Relaxed structures: InTeS2

Films of InTeS2 with (11-20) faces were cut to different thicknesses. Each has the bulk's composition, and bare surfaces. Indices refer to the conventional cell of the ordered crystal (R-3m). The in-plane lattice was held at the bulk's, and all atoms relaxed.

InTeS2 (R-3m), relaxed in r2SCAN+D3(BJ)-ATM:
{"group": "R-3m", "cell": {"a": 3.791, "c": 24.31}, "sites": [["In", "3a", 0, 0, 0], ["S", "6c", 0, 0, 0.3921], ["Te", "3b", 0, 0, 0.5]]}

The (11-20) surface of InTeS2 (R-3m), 3.8 Å film, relaxed in r2SCAN:
8
Lattice="8.4101 -0.0227 0 -1.7129 6.381 0 0 0 14.8836" pbc="T T F"
S 6.569 1.165 6.28
S 0.128 5.194 6.28
Te 4.205 -0.011 6.931
In 0 0 7.435
In -0.856 3.191 7.448
Te 3.349 3.179 7.952
S 0.985 2.003 8.604
S 5.713 4.355 8.604

The (11-20) surface of InTeS2 (R-3m), 3.8 Å film, relaxed in PBEsol:
8
Lattice="8.3822 -0.0037 0 -1.6929 6.3068 0 0 0 14.8836" pbc="T T F"
S 6.525 1.156 6.282
S 0.164 5.147 6.282
Te 4.191 -0.002 6.959
In 0 0 7.441
In -0.846 3.153 7.443
Te 3.345 3.152 7.925
S 1.011 1.994 8.602
S 5.678 4.31 8.602

The (11-20) surface of InTeS2 (R-3m), 3.8 Å film, relaxed in r2SCAN+D3(BJ)-ATM:
8
Lattice="8.3935 -0.0133 0 -1.7025 6.3423 0 0 0 14.8836" pbc="T T F"
S 6.556 1.167 6.271
S 0.135 5.162 6.271
Te 4.197 -0.007 6.934
In 0 0 7.434
In -0.851 3.171 7.45
Te 3.345 3.164 7.949
S 0.987 1.99 8.613
S 5.704 4.339 8.613

The (11-20) surface of InTeS2 (R-3m), 5.7 Å film, relaxed in r2SCAN:
12
Lattice="8.4101 -0.0227 0 -1.7129 6.381 0 0 0 16.7672" pbc="T T F"
S 6.729 0.826 6.446
S -0.032 5.532 6.446
In -0.856 3.191 6.654
Te 4.205 -0.011 6.951
In 0 0 8.384
S 0.889 2.389 8.384
Te 3.349 3.179 8.384
S 5.808 3.97 8.384
Te 4.205 -0.011 9.816
In -0.856 3.191 10.113
S 6.729 0.826 10.321
S -0.032 5.532 10.321

The (11-20) surface of InTeS2 (R-3m), 5.7 Å film, relaxed in PBEsol:
12
Lattice="8.3822 -0.0037 0 -1.6929 6.3068 0 0 0 16.7672" pbc="T T F"
S 6.692 0.802 6.467
S -0.002 5.501 6.467
In -0.846 3.153 6.646
Te 4.191 -0.002 6.957
In 0 0 8.384
S 0.896 2.382 8.384
Te 3.345 3.152 8.384
S 5.794 3.921 8.384
Te 4.191 -0.002 9.81
In -0.846 3.153 10.121
S 6.692 0.802 10.3
S -0.002 5.501 10.3

The (11-20) surface of InTeS2 (R-3m), 5.7 Å film, relaxed in r2SCAN+D3(BJ)-ATM:
12
Lattice="8.3935 -0.0133 0 -1.7025 6.3423 0 0 0 16.7672" pbc="T T F"
S 6.718 0.819 6.444
S -0.027 5.51 6.444
In -0.851 3.171 6.648
Te 4.197 -0.007 6.952
In 0 0 8.384
S 0.889 2.382 8.384
Te 3.345 3.164 8.384
S 5.802 3.947 8.384
Te 4.197 -0.007 9.815
In -0.851 3.171 10.119
S 6.718 0.819 10.323
S -0.027 5.51 10.323

The (11-20) surface of InTeS2 (R-3m), 7.5 Å film, relaxed in r2SCAN:
16
Lattice="8.4101 -0.0227 0 -1.7129 6.381 0 0 0 18.6507" pbc="T T F"
S 6.75 0.903 6.288
S -0.052 5.455 6.288
Te 4.205 -0.011 6.664
In -0.856 3.191 6.888
In 0 0 8.051
S 0.865 2.38 8.6
S 5.833 3.978 8.6
Te 3.349 3.179 8.926
Te 4.205 -0.011 9.725
S 6.689 0.788 10.05
S 0.008 5.571 10.05
In -0.856 3.191 10.6
In 0 0 11.763
Te 3.349 3.179 11.986
S 0.804 2.265 12.362
S 5.893 4.094 12.362

The (11-20) surface of InTeS2 (R-3m), 7.5 Å film, relaxed in PBEsol:
16
Lattice="8.3822 -0.0037 0 -1.6929 6.3068 0 0 0 18.6507" pbc="T T F"
S 6.685 0.88 6.309
S 0.004 5.423 6.309
Te 4.191 -0.002 6.753
In -0.846 3.153 6.886
In 0 0 8.049
S 0.866 2.369 8.61
S 5.824 3.934 8.61
Te 3.345 3.152 8.796
Te 4.191 -0.002 9.854
S 6.67 0.781 10.041
S 0.019 5.522 10.041
In -0.846 3.153 10.602
In 0 0 11.765
Te 3.345 3.152 11.897
S 0.85 2.27 12.342
S 5.839 4.033 12.342

The (11-20) surface of InTeS2 (R-3m), 7.5 Å film, relaxed in r2SCAN+D3(BJ)-ATM:
16
Lattice="8.3935 -0.0133 0 -1.7025 6.3423 0 0 0 18.6507" pbc="T T F"
S 6.735 0.894 6.285
S -0.044 5.435 6.285
Te 4.197 -0.007 6.651
In -0.851 3.171 6.879
In 0 0 8.054
S 0.863 2.379 8.601
S 5.828 3.95 8.601
Te 3.345 3.164 8.86
Te 4.197 -0.007 9.791
S 6.68 0.778 10.049
S 0.011 5.55 10.049
In -0.851 3.171 10.597
In 0 0 11.771
Te 3.345 3.164 12
S 0.807 2.264 12.366
S 5.884 4.065 12.366
